Relaxed structures: CaPdSn

In CaPdSn, one Pd atom in 9 (next to 6 Ca and 3 Sn) was replaced by Cu or Ag. All runs used one cell of 27 atoms, in which the atoms and the lattice relaxed.

CaPdSn (P31m), relaxed in r2SCAN:
{"group": "P31m", "cell": {"a": 7.407, "c": 4.229}, "sites": [["Ca", "3c", 0, 0.591, 0.0002], ["Pd", "1a", 0, 0, 0.9998], ["Pd", "2b", "1/3", "2/3", 0.5], ["Sn", "3c", 0, 0.2527, 0.4999]]}

CaPdSn (P31m), relaxed in PBEsol:
{"group": "P31m", "cell": {"a": 7.337, "c": 4.2}, "sites": [["Ca", "3c", 0, 0.4098, 0.9999], ["Pd", "1a", 0, 0, 0.0001], ["Pd", "2b", "1/3", "2/3", 0.5], ["Sn", "3c", 0, 0.7469, 0.5001]]}

CaPdSn (P31m), relaxed in r2SCAN+rVV10:
{"group": "P31m", "cell": {"a": 7.374, "c": 4.206}, "sites": [["Ca", "3c", 0, 0.5905, 0.0001], ["Pd", "1a", 0, 0, 0.9999], ["Pd", "2b", "1/3", "2/3", 0.5], ["Sn", "3c", 0, 0.2527, 0.4999]]}

CaPdSn (P31m), relaxed in HSE06:
{"group": "P31m", "cell": {"a": 7.422, "c": 4.243}, "sites": [["Ca", "3c", 0, 0.4094, 0.9998], ["Pd", "1a", 0, 0, 0.0002], ["Pd", "2b", "1/3", "2/3", 0.5], ["Sn", "3c", 0, 0.749, 0.5001]]}

Cu substituting for Pd (next to 6 Ca and 3 Sn) in CaPdSn (P31m), 1 in 9, relaxed in r2SCAN:
{"group": "R3", "cell": {"a": 12.822, "c": 12.68}, "sites": [["Ca", "9b", 0.0603, 0.8628, 0.669], ["Ca", "9b", 0.0613, 0.8626, 0.33], ["Ca", "9b", 0.0614, 0.864, 0.001], ["Cu", "3a", 0, 0, 0.4998], ["Pd", "3a", 0, 0, 0.1666], ["Pd", "3a", 0, 0, 0.8337], ["Pd", "9b", 0.0001, 0.3344, 0], ["Pd", "9b", 0.0003, 0.6685, 0.5], ["Sn", "9b", 0.1673, 0.4165, 0.5011], ["Sn", "9b", 0.1682, 0.4162, 0.8329], ["Sn", "9b", 0.1718, 0.4229, 0.1659]]}

Cu substituting for Pd (next to 6 Ca and 3 Sn) in CaPdSn (P31m), 1 in 9, relaxed in PBEsol:
{"group": "R3", "cell": {"a": 12.705, "c": 12.576}, "sites": [["Ca", "9b", 0.0598, 0.8625, 0.6685], ["Ca", "9b", 0.0605, 0.8623, 0.3307], ["Ca", "9b", 0.0608, 0.8638, 0.0009], ["Cu", "3a", 0, 0, 0.4998], ["Pd", "3a", 0, 0, 0.1669], ["Pd", "3a", 0, 0, 0.8334], ["Pd", "9b", 0, 0.3344, 0], ["Pd", "9b", 0.0002, 0.6682, 0.5], ["Sn", "9b", 0.1681, 0.417, 0.501], ["Sn", "9b", 0.1685, 0.4167, 0.833], ["Sn", "9b", 0.1713, 0.422, 0.166]]}

Cu substituting for Pd (next to 6 Ca and 3 Sn) in CaPdSn (P31m), 1 in 9, relaxed in r2SCAN+rVV10:
{"group": "R3", "cell": {"a": 12.763, "c": 12.61}, "sites": [["Ca", "9b", 0.06, 0.8626, 0.6689], ["Ca", "9b", 0.0609, 0.8624, 0.3301], ["Ca", "9b", 0.0611, 0.8639, 0.0009], ["Cu", "3a", 0, 0, 0.4999], ["Pd", "3a", 0, 0, 0.1665], ["Pd", "3a", 0, 0, 0.8337], ["Pd", "9b", 0.0002, 0.3345, 0], ["Pd", "9b", 0.0003, 0.6685, 0.5], ["Sn", "9b", 0.1674, 0.4165, 0.5012], ["Sn", "9b", 0.1683, 0.4163, 0.8329], ["Sn", "9b", 0.1719, 0.423, 0.1659]]}

Cu substituting for Pd (next to 6 Ca and 3 Sn) in CaPdSn (P31m), 1 in 9, relaxed in HSE06:
{"group": "R3", "cell": {"a": 12.858, "c": 12.71}, "sites": [["Ca", "9b", 0.0602, 0.8623, 0.669], ["Ca", "9b", 0.061, 0.8621, 0.3302], ["Ca", "9b", 0.061, 0.8639, 0.0009], ["Cu", "3a", 0, 0, 0.4998], ["Pd", "3a", 0, 0, 0.1671], ["Pd", "3a", 0, 0, 0.8331], ["Pd", "9b", 0.0001, 0.3343, 0], ["Pd", "9b", 0.0004, 0.6687, 0.5], ["Sn", "9b", 0.1663, 0.4161, 0.501], ["Sn", "9b", 0.1674, 0.4158, 0.8331], ["Sn", "9b", 0.1696, 0.4206, 0.1659]]}

Ag substituting for Pd (next to 6 Ca and 3 Sn) in CaPdSn (P31m), 1 in 9, relaxed in r2SCAN:
{"group": "R3", "cell": {"a": 12.901, "c": 12.664}, "sites": [["Ag", "3a", 0, 0, 0.5003], ["Ca", "9b", 0.0606, 0.865, 0.9997], ["Ca", "9b", 0.0614, 0.8611, 0.3313], ["Ca", "9b", 0.062, 0.8612, 0.6693], ["Pd", "3a", 0, 0, 0.1689], ["Pd", "3a", 0, 0, 0.8311], ["Pd", "9b", 0.0005, 0.6662, 0.1667], ["Pd", "9b", 0.0008, 0.3339, 0.6665], ["Sn", "9b", 0.1657, 0.4128, 0.1662], ["Sn", "9b", 0.1683, 0.4174, 0.4998], ["Sn", "9b", 0.1693, 0.4179, 0.8338]]}

Ag substituting for Pd (next to 6 Ca and 3 Sn) in CaPdSn (P31m), 1 in 9, relaxed in PBEsol:
{"group": "R3", "cell": {"a": 12.779, "c": 12.565}, "sites": [["Ag", "3a", 0, 0, 0.5003], ["Ca", "9b", 0.06, 0.8648, 0.9998], ["Ca", "9b", 0.0609, 0.8609, 0.3315], ["Ca", "9b", 0.0614, 0.8609, 0.669], ["Pd", "3a", 0, 0, 0.1689], ["Pd", "3a", 0, 0, 0.831], ["Pd", "9b", 0.0003, 0.6661, 0.1667], ["Pd", "9b", 0.0009, 0.3339, 0.6666], ["Sn", "9b", 0.1662, 0.413, 0.1662], ["Sn", "9b", 0.1687, 0.4176, 0.4997], ["Sn", "9b", 0.1696, 0.418, 0.8338]]}

Ag substituting for Pd (next to 6 Ca and 3 Sn) in CaPdSn (P31m), 1 in 9, relaxed in r2SCAN+rVV10:
{"group": "R3", "cell": {"a": 12.839, "c": 12.595}, "sites": [["Ag", "3a", 0, 0, 0.167], ["Ca", "9b", 0.0602, 0.8648, 0.6664], ["Ca", "9b", 0.0611, 0.861, 0.998], ["Ca", "9b", 0.0616, 0.861, 0.3358], ["Pd", "3a", 0, 0, 0.4977], ["Pd", "3a", 0, 0, 0.8356], ["Pd", "9b", 0.0005, 0.6662, 0.8334], ["Pd", "9b", 0.0008, 0.3339, 0.3332], ["Sn", "9b", 0.166, 0.4131, 0.8329], ["Sn", "9b", 0.1683, 0.4174, 0.1664], ["Sn", "9b", 0.1694, 0.4179, 0.5005]]}

Ag substituting for Pd (next to 6 Ca and 3 Sn) in CaPdSn (P31m), 1 in 9, relaxed in HSE06:
{"group": "R3", "cell": {"a": 12.928, "c": 12.703}, "sites": [["Ag", "3a", 0, 0, 0.5003], ["Ca", "9b", 0.0603, 0.8649, 0.9997], ["Ca", "9b", 0.0612, 0.8609, 0.3309], ["Ca", "9b", 0.0617, 0.8609, 0.6696], ["Pd", "3a", 0, 0, 0.1689], ["Pd", "3a", 0, 0, 0.8311], ["Pd", "9b", 0.0005, 0.668, 0.5001], ["Pd", "9b", 0.0008, 0.3339, 0.6665], ["Sn", "9b", 0.1646, 0.4122, 0.1661], ["Sn", "9b", 0.1671, 0.4167, 0.4998], ["Sn", "9b", 0.1683, 0.4172, 0.8338]]}
